Relaxed structures: FeCoB2

Biaxial strain was applied to FeCoB2 in the (100) plane. Positive strain is tensile. Indices refer to the conventional cell of the ordered crystal (P21/m). The atoms and the rest of the lattice relaxed, so that the only stress is the imposed one.

FeCoB2 (P21/m), -1% biaxial strain in the (100) plane, spin-polarized, relaxed in PBEsol (VASP):
{"group": "P2_1/m", "cell": {"a": 3.958, "b": 2.972, "c": 5.13, "beta": 90.6}, "sites": [["B", "2e", 0.1234, 0.25, 0.9677], ["B", "2e", 0.38, 0.25, 0.4624], ["Co", "2e", 0.3746, 0.75, 0.1767], ["Fe", "2e", 0.127, 0.75, 0.6763]]}

FeCoB2 (P21/m), -2% biaxial strain in the (100) plane, spin-polarized, relaxed in PBEsol (VASP):
{"group": "P2_1/m", "cell": {"a": 3.998, "b": 2.942, "c": 5.078, "beta": 90.56}, "sites": [["B", "2e", 0.123, 0.25, 0.9677], ["B", "2e", 0.3803, 0.25, 0.4623], ["Co", "2e", 0.3731, 0.75, 0.1758], ["Fe", "2e", 0.1282, 0.75, 0.6748]]}

FeCoB2 (P21/m), -3% biaxial strain in the (100) plane, spin-polarized, relaxed in PBEsol (VASP):
{"group": "P2_1/m", "cell": {"a": 4.042, "b": 2.912, "c": 5.026, "beta": 90.51}, "sites": [["B", "2e", 0.1223, 0.25, 0.9677], ["B", "2e", 0.3808, 0.25, 0.4623], ["Co", "2e", 0.3715, 0.75, 0.1748], ["Fe", "2e", 0.1295, 0.75, 0.6733]]}

FeCoB2 (P21/m), -3% biaxial strain in the (100) plane, other dimensions held, spin-polarized, relaxed in PBEsol (VASP):
{"group": "P2_1/m", "cell": {"a": 3.921, "b": 2.912, "c": 5.027, "beta": 90.63}, "sites": [["B", "2e", 0.1245, 0.25, 0.9672], ["B", "2e", 0.3787, 0.25, 0.462], ["Co", "2e", 0.3742, 0.75, 0.1757], ["Fe", "2e", 0.1275, 0.75, 0.6755]]}
